Trigonal TiTa5C3 from first principles

The starting structure is that of Ta2C (P-3m1), with 1/6 of the Ta replaced by Ti in one ordered arrangement.

How was it computed?
The DFT code relaxed the cell in r2SCAN, with the DFT code's soft PAW datasets, plane waves to 500 eV, Gaussian smearing of 0.1 eV. A copy was also relaxed with the hybrid HSE06.

Computing times, on virtual CPUs of a shared AMD EPYC server
Method | k-points | One run
r2SCAN | 7×7×7 | 85 s on 1 CPU
r2SCAN+SOC | 7×7×7 | 1.9 min on 8 CPUs
HSE06 | 7×7×7 | 82 s on 6 CPUs
PBEsol+DMFT (w2dynamics) | 8×8×8 | not given
One run is the wall time to compute the 9-atom cell from scratch, at fixed geometry with those k-points, plus any analysis of its bands, orbitals and charges, which differs between methods. DMFT's k-points and times are for primitive cells, which can have fewer atoms, and one run covers its bands and all the iterations of its loop.

The formation energy's elemental references include diamond-cubic C. The resistivity is only the part that phonons cause in a perfect, ordered crystal, by the Boltzmann equation with harmonic phonons and no thermal expansion. In tests, half of 74 compounds measured 1.1 to 2 times r2SCAN's value, or 1.2 to 2.1 times PBEsol's, in part from their defects. A quarter measured more, carbides often several times as much, and a few about a third less than was computed. Spin-orbit coupling is left out, and can matter with Ta: in tests with Ta, W, Re, Ir and Pt, leaving it out put the resistivity 4 to 36% low. The mean over directions is the inverse of the mean conductivity, and is near a polycrystal's value. HSE06 tends to make a metal's bands too wide and its moments too large, so a GGA is often nearer to measurement.

Where are the atoms?
The crystal is trigonal (R3). Its primitive cell in POSCAR format:
TiTa5C3
1.0
2.6829 1.549 4.9372
-2.6829 1.549 4.9372
0 -3.098 4.9372
C Ti Ta
3 1 5
Direct
0.3327 0.6665 0.999
0.999 0.3327 0.6665
0.6665 0.999 0.3327
0.584 0.584 0.584
0.0829 0.751 0.4198
0.2484 0.2484 0.2484
0.751 0.4198 0.0829
0.9158 0.9158 0.9158
0.4198 0.0829 0.751

What does the calculation predict?
Method | Formation energy (eV/atom) | Volume per atom (Å³) | Resistivity from phonons at 300 K (mean over directions), in μΩ cm
r2SCAN | −0.743 | 13.68 | 26.6
HSE06 | −0.793 | 13.60 | n/a

It has no band gap in r2SCAN. It has none in HSE06 either. PBEsol in a DFT program disagrees on the resistivity from phonons at 300 K (mean over directions), giving 37.4 μΩ cm. Dynamical mean-field theory (PBEsol+DMFT in w2dynamics; U = 3.7 eV and J = 0.57 eV on Ti d) describes the paramagnet at 600 K. Such results depend on U and J. The paramagnet is a Fermi liquid. It has a mass enhancement of 1.0 and no large unscreened d moment.

What is known of its stability?
At 0 K, r2SCAN finds no imaginary vibration in a supercell of 72 atoms.